Relaxed structures: GeSi2O6

Biaxial strain was applied to GeSi2O6 in the (001) plane. Positive strain is tensile. Indices refer to the conventional cell of the ordered crystal (C2). On the hexagonal axes of the simpler crystal in which Si and Ge aren't told apart, (001) is of the type {0001}. The atoms and the rest of the lattice relaxed, so that the only stress is the imposed one.

GeSi2O6 (C2), +3% biaxial strain in the (001) plane, relaxed in PBEsol (VASP):
{"group": "C2", "cell": {"a": 8.93, "b": 5.074, "c": 5.456, "beta": 90.86}, "sites": [["Ge", "2a", 0, 0.5263, 0], ["O", "4c", 0.0716, 0.3246, 0.7714], ["O", "4c", 0.1405, 0.731, 0.1164], ["O", "4c", 0.2142, 0.9451, 0.5441], ["Si", "4c", 0.2334, 0.2361, 0.6641]]}

GeSi2O6 (C2), +3% biaxial strain in the (001) plane, other dimensions held, relaxed in PBEsol (VASP):
{"group": "C2", "cell": {"a": 8.93, "b": 5.074, "c": 5.512, "beta": 90.64}, "sites": [["Ge", "2a", 0, 0.5252, 0], ["O", "4c", 0.0734, 0.3241, 0.7743], ["O", "4c", 0.1388, 0.7296, 0.1205], ["O", "4c", 0.2143, 0.947, 0.5423], ["Si", "4c", 0.2345, 0.2366, 0.6638]]}
